Relaxed structures: Al4Zr2C5

In Al4Zr2C5, one Al atom in 12 (site 1 of 2) was replaced by Mn, Au or Bi. All runs used one cell of 33 atoms, in which the atoms and the lattice relaxed.

Al4Zr2C5 (R-3m), relaxed in PBEsol:
{"group": "R-3m", "cell": {"a": 3.331, "c": 40.826}, "sites": [["Al", "6c", 0, 0, 0.3106], ["Al", "6c", 0, 0, 0.4115], ["C", "3b", 0, 0, 0.5], ["C", "6c", 0, 0, 0.2334], ["C", "6c", 0, 0, 0.3639], ["Zr", "6c", 0, 0, 0.1338]]}

Mn substituting for Al (site 1 of 2) in Al4Zr2C5 (R-3m), 1 in 12, spin-polarized, relaxed in PBEsol:
33
Lattice="-4.9857 -2.8785 0 0 -5.7569 0 0 -1.919 13.5315" pbc="T T T"
Zr -4.984 -8.636 0.035
Zr -3.324 -5.757 0.035
Zr -1.664 -2.879 0.035
C -1.662 -6.717 1.356
C -3.324 -3.838 1.352
C 0 -3.838 1.356
Zr -3.324 -7.676 2.672
Zr -1.662 -4.797 2.664
Zr 0 -1.919 2.664
C -4.976 -8.641 4.14
C -3.324 -5.747 4.139
C -1.672 -2.884 4.14
Al -1.661 -6.716 4.918
Al -3.324 -3.839 4.923
Al -0.001 -3.837 4.918
C -1.662 -6.716 6.886
C 0 -3.838 6.886
C -3.324 -3.838 6.976
Al -3.324 -5.784 7.099
Al -0.023 -5.743 7.099
Al -1.638 -2.865 7.099
Mn -3.324 -3.838 8.915
Al -1.662 -6.716 8.983
Al 0 -3.838 8.983
C -4.903 -8.683 9.314
C -3.324 -5.662 9.314
C -1.744 -2.926 9.314
Al -4.961 -8.65 11.313
Al -3.324 -5.729 11.313
Al -1.686 -2.893 11.313
C -1.662 -6.717 12.083
C 0 -3.838 12.083
C -3.324 -3.838 12.15

Mn substituting for Al (site 1 of 2) in Al4Zr2C5 (R-3m), 1 in 12, spin-polarized, relaxed in r2SCAN:
33
Lattice="-5.0031 -2.8885 0 0 -5.777 0 0 -1.9257 13.6033" pbc="T T T"
Zr -5.002 -8.666 0.028
Zr -3.335 -5.777 0.028
Zr -1.669 -2.889 0.028
C -1.668 -6.74 1.363
C -3.335 -3.851 1.36
C 0 -3.851 1.363
Zr -3.335 -7.703 2.691
Zr -1.668 -4.814 2.686
Zr 0 -1.926 2.686
C -4.993 -8.671 4.184
C -3.335 -5.766 4.184
C -1.678 -2.894 4.184
Al -1.667 -6.74 4.962
Al -3.335 -3.852 4.963
Al -0.001 -3.851 4.962
C -1.668 -6.74 6.925
C 0 -3.851 6.925
C -3.335 -3.851 7.018
Al -3.335 -5.806 7.142
Al -0.025 -5.763 7.142
Al -1.643 -2.874 7.142
Al -1.668 -6.74 9.01
Mn -3.335 -3.851 8.977
Al 0 -3.851 9.01
C -4.936 -8.704 9.36
C -3.335 -5.7 9.36
C -1.735 -2.927 9.36
Al -4.984 -8.676 11.357
Al -3.335 -5.755 11.357
Al -1.687 -2.899 11.357
C -1.668 -6.74 12.134
C 0 -3.851 12.134
C -3.335 -3.851 12.183

Au substituting for Al (site 1 of 2) in Al4Zr2C5 (R-3m), 1 in 12, relaxed in PBEsol:
33
Lattice="-4.9941 -2.8822 0 0 -5.7644 -0.0001 0 -1.9213 13.8997" pbc="T T T"
Zr -4.992 -8.644 0.056
Zr -3.329 -5.77 0.056
Zr -1.667 -2.879 0.056
C -1.662 -6.724 1.397
C -3.329 -3.845 1.4
C -0.002 -3.842 1.397
Zr -3.329 -7.68 2.727
Zr -1.66 -4.806 2.722
Zr -0.005 -1.924 2.722
C -3.329 -5.78 4.143
C -0.012 -5.757 4.143
C -1.653 -2.874 4.143
Al -3.329 -3.844 4.923
Al -1.664 -6.725 5.024
Al 0 -3.843 5.024
C -3.329 -3.843 6.835
C -1.665 -6.726 7.03
C 0 -3.843 7.03
Al -4.949 -8.674 7.231
Al -3.329 -5.713 7.231
Al -1.71 -2.909 7.231
Al -4.993 -6.726 9.115
Al -1.666 -6.726 9.115
Au -3.329 -3.839 9.49
C -3.329 -5.878 9.698
C -0.102 -5.708 9.699
C -1.563 -2.826 9.699
Al -3.329 -5.794 11.683
Al -0.027 -5.749 11.683
Al -1.638 -2.867 11.683
C -1.665 -6.725 12.56
C -3.329 -3.843 12.577
C 0 -3.843 12.56

Au substituting for Al (site 1 of 2) in Al4Zr2C5 (R-3m), 1 in 12, relaxed in r2SCAN:
33
Lattice="-5.0419 -2.8767 0.0027 0 -5.7534 0.0054 0 -1.9307 13.9668" pbc="T T T"
Zr -3.361 -5.773 0.043
Zr -5.037 -2.886 0.049
Zr -1.686 -2.886 0.049
C -1.678 -6.721 1.408
C -3.361 -3.846 1.406
C -0.003 -3.845 1.405
Zr -0.005 -1.927 2.748
Zr -3.361 -7.672 2.756
Zr -1.676 -4.804 2.75
C -3.361 -5.777 4.183
C -0.014 -5.755 4.181
C -1.667 -2.879 4.178
Al -3.361 -3.84 4.975
Al -5.039 -6.724 5.076
Al -1.683 -6.724 5.076
C -3.361 -3.835 6.879
C -5.036 -6.724 7.074
C -1.686 -6.724 7.074
Al -5.001 -8.681 7.29
Al -3.361 -5.703 7.289
Al -1.721 -2.927 7.285
Al -5.019 -6.719 9.156
Al -1.703 -6.719 9.156
Au -3.361 -3.712 9.58
C -3.361 -5.799 9.715
C -0.163 -5.716 9.742
C -1.517 -2.839 9.739
Al -3.361 -5.792 11.713
Al -0.048 -5.761 11.72
Al -1.632 -2.884 11.717
C -5.036 -6.735 12.603
C -1.686 -6.735 12.603
C -3.361 -3.858 12.623

Bi substituting for Al (site 1 of 2) in Al4Zr2C5 (R-3m), 1 in 12, relaxed in PBEsol:
33
Lattice="-5.028 -2.9028 0 0 -5.8056 -0.0001 0 -1.935 13.8333" pbc="T T T"
Zr -5.025 -8.707 0.098
Zr -3.352 -5.808 0.097
Zr -1.679 -2.902 0.098
C -1.674 -6.772 1.431
C -3.352 -3.872 1.43
C -0.002 -3.869 1.431
Zr -3.352 -7.739 2.712
Zr -1.674 -4.839 2.72
Zr -0.002 -1.936 2.72
C -3.352 -5.805 4.227
C -0.001 -5.806 4.23
C -1.675 -2.903 4.23
Al -3.352 -3.871 4.929
Al -5.026 -6.773 4.951
Al -1.678 -6.773 4.951
Al -0.015 -5.797 6.947
C -3.352 -3.871 6.931
Al -1.661 -2.894 6.947
C -1.676 -6.774 6.963
Al -3.352 -5.823 6.955
C 0 -3.871 6.963
Al -1.675 -6.773 9.092
Al -0.001 -3.87 9.092
Bi -3.352 -3.868 9.3
C -3.352 -5.979 9.686
C -0.151 -5.718 9.69
C -1.525 -2.815 9.69
Al -3.352 -5.871 11.68
Al -0.057 -5.773 11.682
Al -1.619 -2.87 11.682
C -3.352 -3.87 12.433
C -1.676 -6.773 12.541
C 0 -3.87 12.541

Bi substituting for Al (site 1 of 2) in Al4Zr2C5 (R-3m), 1 in 12, relaxed in r2SCAN:
33
Lattice="-5.043 -2.9114 -0.0001 0 -5.8229 -0.0002 0 -1.9405 13.9054" pbc="T T T"
Zr -5.04 -8.733 0.09
Zr -3.362 -5.824 0.09
Zr -1.684 -2.91 0.09
C -1.68 -6.792 1.44
C -3.362 -3.884 1.44
C -0.001 -3.881 1.44
Zr -3.362 -7.762 2.732
Zr -1.679 -4.854 2.74
Zr -0.002 -1.942 2.74
C -3.362 -5.823 4.274
C -0.001 -5.823 4.28
C -1.68 -2.911 4.281
Al -5.04 -6.793 4.996
Al -1.684 -6.793 4.996
Al -3.362 -3.883 4.973
C -1.681 -6.794 7.005
Al -3.362 -5.843 7
Al -0.017 -5.814 6.983
C -3.362 -3.883 6.969
C 0 -3.882 7.005
Al -1.664 -2.902 6.983
Al -1.679 -6.793 9.138
Al -0.002 -3.882 9.139
Bi -3.362 -3.878 9.338
C -3.362 -5.995 9.727
C -0.151 -5.735 9.733
C -1.53 -2.823 9.733
Al -3.362 -5.888 11.721
Al -0.057 -5.79 11.724
Al -1.624 -2.878 11.724
C -3.362 -3.882 12.478
C -1.681 -6.793 12.583
C 0 -3.881 12.583
